Relaxed structures: MgZn3O4

A uniaxial stress strained MgZn3O4 along [010]. Positive strain is tensile. Indices refer to the conventional cell of the ordered crystal (Amm2). On the cubic axes of the simpler crystal in which Mg and Zn aren't told apart, [010] is of the type <110>. The atoms and the rest of the lattice relaxed, so that the only stress is the imposed one.

MgZn3O4 (Amm2), relaxed in PBEsol (VASP):
{"group": "Amm2", "cell": {"a": 3.236, "b": 6.451, "c": 9.079}, "sites": [["Mg", "2b", 0.5, 0, 0.0011], ["O", "2a", 0, 0, 0.1232], ["O", "2a", 0, 0, 0.6252], ["O", "4e", 0.5, 0.2486, 0.8754], ["Zn", "2b", 0.5, 0, 0.4993], ["Zn", "4d", 0, 0.2475, 0.2502]]}

MgZn3O4 (Amm2), relaxed in r2SCAN+D3(BJ) (VASP):
{"group": "Amm2", "cell": {"a": 3.226, "b": 6.433, "c": 9.038}, "sites": [["Mg", "2b", 0.5, 0, 0.0008], ["O", "2a", 0, 0, 0.1223], ["O", "2a", 0, 0, 0.6255], ["O", "4e", 0.5, 0.248, 0.8758], ["Zn", "2b", 0.5, 0, 0.4993], ["Zn", "4d", 0, 0.247, 0.2503]]}

MgZn3O4 (Amm2), -1.2% uniaxial strain along [010], relaxed in PBEsol (VASP):
{"group": "Amm2", "cell": {"a": 3.23, "b": 6.374, "c": 9.174}, "sites": [["Mg", "2b", 0.5, 0, 0.0018], ["O", "2a", 0, 0, 0.1228], ["O", "2a", 0, 0, 0.6244], ["O", "4e", 0.5, 0.2484, 0.8749], ["Zn", "2b", 0.5, 0, 0.4997], ["Zn", "4d", 0, 0.2476, 0.2508]]}

MgZn3O4 (Amm2), -1.2% uniaxial strain along [010], relaxed in r2SCAN+D3(BJ) (VASP):
{"group": "Amm2", "cell": {"a": 3.219, "b": 6.355, "c": 9.142}, "sites": [["Mg", "2b", 0.5, 0, 0.0011], ["O", "2a", 0, 0, 0.1216], ["O", "2a", 0, 0, 0.625], ["O", "4e", 0.5, 0.2481, 0.8752], ["Zn", "2b", 0.5, 0, 0.5001], ["Zn", "4d", 0, 0.2469, 0.2509]]}

MgZn3O4 (Amm2), -2.4% uniaxial strain along [010], relaxed in PBEsol (VASP):
{"group": "Amm2", "cell": {"a": 3.225, "b": 6.296, "c": 9.265}, "sites": [["Mg", "2b", 0.5, 0, 0.0024], ["O", "2a", 0, 0, 0.1224], ["O", "2a", 0, 0, 0.6237], ["O", "4e", 0.5, 0.2482, 0.8743], ["Zn", "2b", 0.5, 0, 0.5002], ["Zn", "4d", 0, 0.2478, 0.2514]]}

MgZn3O4 (Amm2), -2.4% uniaxial strain along [010], relaxed in r2SCAN+D3(BJ) (VASP):
{"group": "Amm2", "cell": {"a": 3.212, "b": 6.278, "c": 9.236}, "sites": [["Mg", "2b", 0.5, 0, 0.0019], ["O", "2a", 0, 0, 0.1215], ["O", "2a", 0, 0, 0.6241], ["O", "4e", 0.5, 0.2478, 0.8747], ["Zn", "2b", 0.5, 0, 0.5004], ["Zn", "4d", 0, 0.2474, 0.2513]]}

MgZn3O4 (Amm2), -3.6% uniaxial strain along [010], relaxed in PBEsol (VASP):
{"group": "Amm2", "cell": {"a": 3.22, "b": 6.219, "c": 9.351}, "sites": [["Mg", "2b", 0.5, 0, 0.0029], ["O", "2a", 0, 0, 0.1219], ["O", "2a", 0, 0, 0.623], ["O", "4e", 0.5, 0.2481, 0.8738], ["Zn", "2b", 0.5, 0, 0.5007], ["Zn", "4d", 0, 0.2478, 0.252]]}

MgZn3O4 (Amm2), -3.6% uniaxial strain along [010], relaxed in r2SCAN+D3(BJ) (VASP):
{"group": "Amm2", "cell": {"a": 3.207, "b": 6.201, "c": 9.324}, "sites": [["Mg", "2b", 0.5, 0, 0.0028], ["O", "2a", 0, 0, 0.1214], ["O", "2a", 0, 0, 0.623], ["O", "4e", 0.5, 0.2473, 0.8742], ["Zn", "2b", 0.5, 0, 0.5006], ["Zn", "4d", 0, 0.2482, 0.2518]]}

MgZn3O4 (Amm2), -3.6% uniaxial strain along [010], other dimensions held, relaxed in PBEsol (VASP):
{"group": "Amm2", "cell": {"a": 3.235, "b": 6.219, "c": 9.079}, "sites": [["Mg", "2b", 0.5, 0, 0.0032], ["O", "2a", 0, 0, 0.1211], ["O", "2a", 0, 0, 0.6227], ["O", "4e", 0.5, 0.248, 0.8733], ["Zn", "2b", 0.5, 0, 0.5013], ["Zn", "4d", 0, 0.2478, 0.2525]]}

MgZn3O4 (Amm2), -3.6% uniaxial strain along [010], other dimensions held, relaxed in r2SCAN+D3(BJ) (VASP):
{"group": "Amm2", "cell": {"a": 3.226, "b": 6.201, "c": 9.04}, "sites": [["Mg", "2b", 0.5, 0, 0.0032], ["O", "2a", 0, 0, 0.1205], ["O", "2a", 0, 0, 0.6225], ["O", "4e", 0.5, 0.2472, 0.8737], ["Zn", "2b", 0.5, 0, 0.5013], ["Zn", "4d", 0, 0.2481, 0.2525]]}
